Computed properties of SrPdH4 (Immm)

SrPdH4 was modelled from SrPtH4 (Immm) by replacing Pt by Pd.

The geometry is from r2SCAN (our DFT code, 500 eV cutoff) under symmetry constraints. Single-point runs followed with G0W0@PBEsol (VASP) and all-electron PBEsol+SOC (FLEUR). Values from PBEsol (our DFT code) follow a separate relaxation.

Computing times, on virtual CPUs of a shared AMD EPYC server
Method | k-points | One run
r2SCAN (our DFT code) | 8×8×8 | 37 s on 1 CPU
r2SCAN (VASP) | 8×8×8 | not given
PBEsol (our DFT code) | 8×8×8 | 21 s on 1 CPU
PBEsol+SOC (FLEUR) | 8×8×8 | not given
r2SCAN+rVV10 (VASP) | 8×8×8 | not given
HSE06 (our DFT code) | 4×4×4 | 24 s on 1 CPU
HSEsol (our DFT code) | 4×4×4 | 24 s on 1 CPU
G0W0@PBEsol (VASP) | 5×5×5 | not given
evGW0@PBEsol (VASP) | 4×4×4 | not given
One run is the wall time to compute the 6-atom cell from scratch, at fixed geometry with those k-points, plus any analysis of its bands, orbitals and charges, which differs between methods. Semilocal runs correct the energies, forces and stresses of HSE06 (our DFT code) and HSEsol (our DFT code) for a coarse k-mesh, and a single run's time leaves them out.

The G0W0@PBEsol k-mesh misses a band edge, which was reached by a step of 0.23 eV along the r2SCAN bands.

The crystal is orthorhombic (Immm). Its primitive cell in fractional coordinates:
a, b, c = 4.81, 4.81, 4.81 Å; α, β, γ = 128.57°, 116.92°, 85.63°
H 0.5759 0.3407 0.2352
H 0.4241 0.6593 0.7648
H 0.1055 0.3407 0.7648
H 0.8945 0.6593 0.2352
Sr 0 0 0
Pd 0.5 0.5 0

At 0 K, r2SCAN finds no imaginary vibration at the zone centre.

Property | Method and value
Band gap (eV) | r2SCAN gives 1.86, G0W0@PBEsol gives 2.76, PBEsol gives 1.22, PBEsol+SOC gives 1.29
Formation energy (eV/atom) | r2SCAN gives −0.456, PBEsol gives −0.433
Volume per atom (Å³) | r2SCAN gives 12.35, PBEsol gives 11.83
Mean static permittivity | r2SCAN gives 11.4, PBEsol gives 12.5
Bulk modulus (GPa) | PBEsol gives 40
Harmonic-mean electron mass (m_e) | r2SCAN gives 0.482
Harmonic-mean hole mass (m_e) | r2SCAN gives 0.72, PBEsol gives 0.66
Long-wavelength refractive index | r2SCAN gives 2.22, PBEsol gives 2.42
Shear modulus (GPa) | PBEsol gives 18

In r2SCAN the gap is indirect; the valence edge is mainly H s. The self-consistent evGW0@PBEsol in the program VASP gives a band gap of 2.92 eV. VdW-DF2 in the program VASP disagrees on the volume per atom, giving 13.24 Å³.